Relaxed structures: SrCaPtAu

Films of SrCaPtAu with (110) faces were cut to different thicknesses. Each has the bulk's composition, and bare surfaces. The in-plane lattice was held at the bulk's, and all atoms relaxed.

SrCaPtAu (F-43m), relaxed in PBEsol (VASP):
{"group": "F-43m", "cell": {"a": 7.199}, "sites": [["Au", "4d", 0.25, 0.25, 0.75], ["Ca", "4b", 0, 0, 0.5], ["Pt", "4c", 0.25, 0.25, 0.25], ["Sr", "4a", 0, 0, 0]]}

SrCaPtAu (F-43m), relaxed in LDA (SIESTA):
{"group": "F-43m", "cell": {"a": 7.108}, "sites": [["Au", "4d", 0.25, 0.25, 0.75], ["Ca", "4b", 0, 0, 0.5], ["Pt", "4c", 0.25, 0.25, 0.25], ["Sr", "4a", 0, 0, 0]]}

The (110) surface of SrCaPtAu (F-43m), 5.1 Å film, relaxed in r2SCAN (VASP):
8
Lattice="7.2888 0 0 0 5.1539 0 0 0 15.5498" pbc="T T F"
Sr 3.69 2.577 6.136
Ca 7.254 2.577 6.648
Au 1.587 0 6.704
Pt 5.691 0 6.953
Pt 2.047 2.577 8.597
Au 5.232 2.577 8.845
Ca 3.609 0 8.902
Sr 0.045 0 9.414

The (110) surface of SrCaPtAu (F-43m), 5.1 Å film, relaxed in PBEsol (VASP):
8
Lattice="7.1995 0 0 0 5.0908 0 0 0 15.5498" pbc="T T F"
Sr 3.644 2.545 6.133
Ca 7.166 2.545 6.63
Au 1.558 0 6.761
Pt 5.63 0 6.987
Pt 2.031 2.545 8.563
Au 5.158 2.545 8.789
Ca 3.567 0 8.919
Sr 0.044 0 9.417

The (110) surface of SrCaPtAu (F-43m), 5.1 Å film, relaxed in LDA (SIESTA):
8
Lattice="7.1077 0 0 0 5.0259 0 0 0 15.5498" pbc="T T F"
Sr 3.594 2.513 6.153
Au 1.564 0 6.729
Ca 7.073 2.513 6.652
Pt 5.538 0 6.974
Pt 1.984 2.513 8.576
Au 5.118 2.513 8.821
Ca 3.519 0 8.898
Sr 0.04 0 9.397

The (110) surface of SrCaPtAu (F-43m), 7.6 Å film, relaxed in r2SCAN (VASP):
12
Lattice="7.2888 0 0 0 5.1539 0 0 0 18.0995" pbc="T T F"
Sr 3.688 2.577 6.274
Au 1.751 0 6.503
Ca 7.252 2.577 6.621
Pt 5.524 0 6.727
Sr 0.045 0 9.05
Ca 3.648 0 9.05
Pt 1.965 2.577 9.05
Au 5.29 2.577 9.05
Pt 5.524 0 11.372
Ca 7.252 2.577 11.478
Au 1.751 0 11.596
Sr 3.688 2.577 11.825

The (110) surface of SrCaPtAu (F-43m), 7.6 Å film, relaxed in PBEsol (VASP):
12
Lattice="7.1995 0 0 0 5.0908 0 0 0 18.0995" pbc="T T F"
Sr 3.644 2.545 6.295
Au 1.741 0 6.56
Ca 7.165 2.545 6.643
Pt 5.449 0 6.757
Sr 0.037 0 9.05
Ca 3.596 0 9.05
Pt 1.948 2.545 9.05
Au 5.218 2.545 9.05
Pt 5.449 0 11.342
Au 1.741 0 11.539
Ca 7.165 2.545 11.456
Sr 3.644 2.545 11.805

The (110) surface of SrCaPtAu (F-43m), 7.6 Å film, relaxed in LDA (SIESTA):
12
Lattice="7.1077 0 0 0 5.0259 0 0 0 18.0995" pbc="T T F"
Sr 3.595 2.513 6.33
Au 1.746 0 6.636
Ca 7.079 2.513 6.663
Pt 5.358 0 6.788
Sr 0.017 0 9.05
Ca 3.555 0 9.05
Pt 1.884 2.513 9.05
Au 5.188 2.513 9.05
Pt 5.358 0 11.311
Ca 7.079 2.513 11.436
Au 1.746 0 11.464
Sr 3.595 2.513 11.77

The (110) surface of SrCaPtAu (F-43m), 10.2 Å film, relaxed in r2SCAN (VASP):
16
Lattice="7.2888 0 0 0 5.1539 0 0 0 20.6493" pbc="T T F"
Sr 3.697 2.577 5.997
Au 1.611 0 6.543
Ca 7.278 2.577 6.489
Pt 5.655 0 6.738
Pt 2.036 2.577 8.587
Au 5.281 2.577 8.685
Ca 3.602 0 8.778
Sr 7.283 0 9.251
Sr 3.639 2.577 11.399
Ca 7.247 2.577 11.872
Au 1.637 0 11.965
Pt 5.681 0 12.062
Pt 2.01 2.577 13.911
Au 5.255 2.577 14.107
Ca 3.634 0 14.16
Sr 0.052 0 14.652

The (110) surface of SrCaPtAu (F-43m), 10.2 Å film, relaxed in PBEsol (VASP):
16
Lattice="7.1995 0 0 0 5.0908 0 0 0 20.6493" pbc="T T F"
Sr 3.646 2.545 6.028
Ca 7.187 2.545 6.488
Au 1.583 0 6.637
Pt 5.594 0 6.804
Pt 2.006 2.545 8.567
Au 5.222 2.545 8.661
Ca 3.564 0 8.823
Sr 7.196 0 9.283
Sr 3.596 2.545 11.367
Ca 7.164 2.545 11.826
Au 1.622 0 11.988
Pt 5.606 0 12.082
Pt 1.994 2.545 13.845
Au 5.183 2.545 14.012
Ca 3.587 0 14.161
Sr 0.047 0 14.621

The (110) surface of SrCaPtAu (F-43m), 10.2 Å film, relaxed in LDA (SIESTA):
16
Lattice="7.1077 0 0 0 5.0259 0 0 0 20.6493" pbc="T T F"
Sr 3.591 2.513 6.271
Ca 7.091 2.513 6.576
Au 1.647 0 6.72
Pt 5.441 0 6.878
Pt 1.836 2.513 8.794
Au 5.288 2.513 8.865
Ca 3.535 0 8.998
Sr 0.001 0 9.258
Sr 3.555 2.513 11.391
Ca 7.089 2.513 11.652
Au 1.734 0 11.784
Pt 5.39 0 11.855
Pt 1.887 2.513 13.771
Au 5.201 2.513 13.93
Ca 3.538 0 14.073
Sr 0.038 0 14.378
